Zr8MnNi (C2/m)

This crystal was modelled from Zr4Mn (I4/m) by making a 1 + 1 superlattice of Mn and Ni (110) planes.

Method
The geometry is from r2SCAN (VASP, 500 eV cutoff) under symmetry constraints. Values from PBEsol (VASP), the machine-learned potential MACE-MPA-0 and BEEF-vdW (VASP) follow a separate relaxation.

Computing times, on virtual CPUs of a shared Intel Xeon server
Method | k-points | One run
r2SCAN (VASP) | 9×9×3 | not given
r2SCAN (GPAW) | 9×9×3 | 30 min on 8 CPUs
PBEsol (VASP) | 9×9×3 | not given
BEEF-vdW (VASP) | 9×9×3 | not given
MACE-MPA-0 | n/a | under 1 s on 1 CPU
One run is the wall time to compute the 10-atom cell from scratch, at fixed geometry with those k-points, plus any analysis of its bands, orbitals and charges, which differs between methods.

The properties listed below are for a state with no moment on Mn or Ni. The formation energy's elemental references include antiferromagnetic fcc Mn. BEEF-vdW is a GGA with nonlocal correlation for dispersion forces, fitted with surface chemistry in mind. The density of states is a broadened average over interpolated bands, and can be 20% or more from the value at the Fermi level itself.

Structure
The crystal is monoclinic (C2/m). Its primitive cell in extended XYZ format, in Å:
10
Lattice="3.2669 0 0 -1.6335 5.6701 0.1049 0 0.2084 11.0291" pbc="T T T"
Ni 0 0 0
Mn 1.633 0.104 5.515
Zr 0 3.641 1.188
Zr 1.633 3.721 6.695
Zr 0 2.157 4.439
Zr 1.633 2.237 9.946
Zr 1.633 4.767 3.752
Zr 0 4.794 9.215
Zr 1.633 1.084 1.919
Zr 0 1.111 7.382

Properties
Formation energy (eV/atom): r2SCAN gives −0.025, PBEsol gives −0.081, MACE-MPA-0 gives −0.075, BEEF-vdW gives −0.081
Volume per atom (Å³): r2SCAN gives 20.42, PBEsol gives 19.58, MACE-MPA-0 gives 20.50, BEEF-vdW gives 20.52
Bulk modulus (GPa): MACE-MPA-0 gives 97
Density of states within 0.4 eV of E_F (states/eV per atom): r2SCAN gives 1.11, PBEsol gives 1.20, BEEF-vdW gives 1.26

It has no band gap in r2SCAN, and the states at the Fermi level are mainly Zr d.

Stability
At 0 K, MACE-MPA-0 finds it unstable, with imaginary vibration in a supercell of 80 atoms (down to 35i cm⁻¹).